Relaxed structures: MnFe

Films of MnFe with (101) faces were cut to different thicknesses. Each has the bulk's composition, and bare surfaces. Indices refer to the conventional cell of the ordered crystal (P4/mmm). On the cubic axes of the simpler crystal in which Mn and Fe aren't told apart, (101) is of the type {111}. The in-plane lattice was held at the bulk's, and all atoms relaxed.

The (101) surface of MnFe (P4/mmm), 5.9 Å film, relaxed in PBEsol (VASP) (doubtful):
6
Lattice="4.1997 0 0 0 2.4247 0 0 0 16.9595" pbc="T T F"
Fe 2.807 0 6.56
Mn 0.708 1.212 6.571
Fe 1.4 0 8.48
Mn 3.5 1.212 8.48
Fe 4.192 0 10.399
Mn 2.092 1.212 10.388

The (101) surface of MnFe (P4/mmm), 7.9 Å film, relaxed in PBEsol (VASP) (doubtful):
8
Lattice="4.1997 0 0 0 2.4247 0 0 0 18.9393" pbc="T T F"
Fe 2.811 0 6.566
Mn 0.702 1.212 6.586
Fe 1.377 0 8.436
Mn 3.512 1.212 8.414
Fe 0.023 0 10.503
Mn 2.088 1.212 10.525
Fe 2.789 0 12.374
Mn 0.698 1.212 12.353

The (101) surface of MnFe (P4/mmm), 9.9 Å film, relaxed in PBEsol (VASP) (doubtful):
10
Lattice="4.1997 0 0 0 2.4247 0 0 0 20.9191" pbc="T T F"
Fe 2.798 0 6.562
Mn 0.693 1.212 6.585
Mn 3.485 1.212 8.442
Fe 1.381 0 8.45
Fe 0 0 10.46
Mn 2.1 1.212 10.46
Fe 2.819 0 12.469
Mn 0.715 1.212 12.477
Mn 3.507 1.212 14.334
Fe 1.402 0 14.357

The (101) surface of MnFe (P4/mmm), 11.9 Å film, relaxed in PBEsol (VASP) (doubtful):
12
Lattice="4.1997 0 0 0 2.4247 0 0 0 22.8988" pbc="T T F"
Fe 2.798 0 6.559
Mn 0.688 1.212 6.581
Fe 1.37 0 8.438
Mn 3.502 1.212 8.418
Fe 0.011 0 10.475
Mn 2.089 1.212 10.51
Fe 2.789 0 12.424
Mn 0.711 1.212 12.388
Fe 1.43 0 14.461
Mn 3.498 1.212 14.481
Fe 0.002 0 16.339
Mn 2.112 1.212 16.317
